Relaxed structures: MgGeSe3

In MgGeSe3, a fraction x of the Ge atoms was replaced by Si. Every composition used one cell of 10 atoms with 2 of these sites, and the atoms and the lattice relaxed.

MgGeSe3 (R-3), relaxed in r2SCAN (our DFT code):
{"group": "R-3", "cell": {"a": 6.567, "c": 18.098}, "sites": [["Ge", "6c", 0, 0, 0.3429], ["Mg", "6c", 0, 0, 0.1432], ["Se", "18f", 0.0205, 0.3125, 0.2521]]}

MgGeSe3 (R-3), relaxed in BLYP (VASP):
{"group": "R-3", "cell": {"a": 6.789, "c": 18.569}, "sites": [["Ge", "6c", 0, 0, 0.3452], ["Mg", "6c", 0, 0, 0.1423], ["Se", "18f", 0.0162, 0.3081, 0.2506]]}

MgGeSe3 (R-3), relaxed in rMS-RPBEl (VASP):
{"group": "R-3", "cell": {"a": 6.619, "c": 18.247}, "sites": [["Ge", "6c", 0, 0, 0.3402], ["Mg", "6c", 0, 0, 0.1429], ["Se", "18f", 0.0203, 0.3764, 0.9188]]}

MgGeSe3 (R-3), relaxed in LDA (CP2K):
{"group": "R-3", "cell": {"a": 6.528, "c": 17.823}, "sites": [["Ge", "6c", 0, 0, 0.3439], ["Mg", "6c", 0, 0, 0.1382], ["Se", "18f", 0.0228, 0.642, 0.9176]]}

Mg2SiGeSe6 (R3), relaxed in BLYP (VASP):
{"group": "R3", "cell": {"a": 6.686, "c": 18.482}, "sites": [["Ge", "3a", 0, 0, 0.6575], ["Mg", "3a", 0, 0, 0.1397], ["Mg", "3a", 0, 0, 0.8574], ["Se", "9b", 0.0127, 0.2996, 0.2532], ["Se", "9b", 0.0403, 0.6985, 0.4147], ["Si", "3a", 0, 0, 0.3419]]}

Mg2SiGeSe6 (R3), relaxed in r2SCAN+D3(BJ) (our DFT code):
{"group": "R3", "cell": {"a": 6.447, "c": 17.895}, "sites": [["Ge", "3a", 0, 0, 0.3418], ["Mg", "3a", 0, 0, 0.1448], ["Mg", "3a", 0, 0, 0.8584], ["Se", "9b", 0.0073, 0.6344, 0.9194], ["Se", "9b", 0.0437, 0.3614, 0.4125], ["Si", "3a", 0, 0, 0.659]]}

Mg2SiGeSe6 (R3), relaxed in rMS-RPBEl (VASP):
{"group": "R3", "cell": {"a": 6.522, "c": 18.203}, "sites": [["Ge", "3a", 0, 0, 0.3404], ["Mg", "3a", 0, 0, 0.1443], ["Mg", "3a", 0, 0, 0.8588], ["Se", "9b", 0.0068, 0.6315, 0.9203], ["Se", "9b", 0.0475, 0.3634, 0.4118], ["Si", "3a", 0, 0, 0.6599]]}

Mg2SiGeSe6 (R3), relaxed in LDA (CP2K):
{"group": "R3", "cell": {"a": 6.446, "c": 17.801}, "sites": [["Ge", "3a", 0, 0, 0.3421], ["Mg", "3a", 0, 0, 0.1404], ["Mg", "3a", 0, 0, 0.8631], ["Se", "9b", 0.0093, 0.6304, 0.9188], ["Se", "9b", 0.0501, 0.3631, 0.4132], ["Si", "3a", 0, 0, 0.6586]]}

MgSiSe3 (R-3), relaxed in r2SCAN (our DFT code):
{"group": "R-3", "cell": {"a": 6.399, "c": 17.997}, "sites": [["Mg", "6c", 0, 0, 0.1426], ["Se", "18f", 0.0153, 0.3771, 0.922], ["Si", "6c", 0, 0, 0.3394]]}

MgSiSe3 (R-3), relaxed in BLYP (VASP):
{"group": "R-3", "cell": {"a": 6.578, "c": 18.428}, "sites": [["Mg", "6c", 0, 0, 0.14], ["Se", "18f", 0.0176, 0.6388, 0.9211], ["Si", "6c", 0, 0, 0.3396]]}

MgSiSe3 (R-3), relaxed in r2SCAN+D3(BJ) (our DFT code):
{"group": "R-3", "cell": {"a": 6.362, "c": 17.856}, "sites": [["Mg", "6c", 0, 0, 0.143], ["Se", "18f", 0.015, 0.6388, 0.9217], ["Si", "6c", 0, 0, 0.3396]]}

MgSiSe3 (R-3), relaxed in rMS-RPBEl (VASP):
{"group": "R-3", "cell": {"a": 6.426, "c": 18.157}, "sites": [["Mg", "6c", 0, 0, 0.1424], ["Se", "18f", 0.0161, 0.6366, 0.9227], ["Si", "6c", 0, 0, 0.3394]]}

MgSiSe3 (R-3), relaxed in HSE06 (our DFT code):
{"group": "R-3", "cell": {"a": 6.374, "c": 17.971}, "sites": [["Mg", "6c", 0, 0, 0.1421], ["Se", "18f", 0.0156, 0.6371, 0.9224], ["Si", "6c", 0, 0, 0.3395]]}

MgSiSe3 (R-3), relaxed in LDA (CP2K):
{"group": "R-3", "cell": {"a": 6.367, "c": 17.777}, "sites": [["Mg", "6c", 0, 0, 0.1382], ["Se", "18f", 0.0166, 0.3822, 0.9211], ["Si", "6c", 0, 0, 0.3398]]}
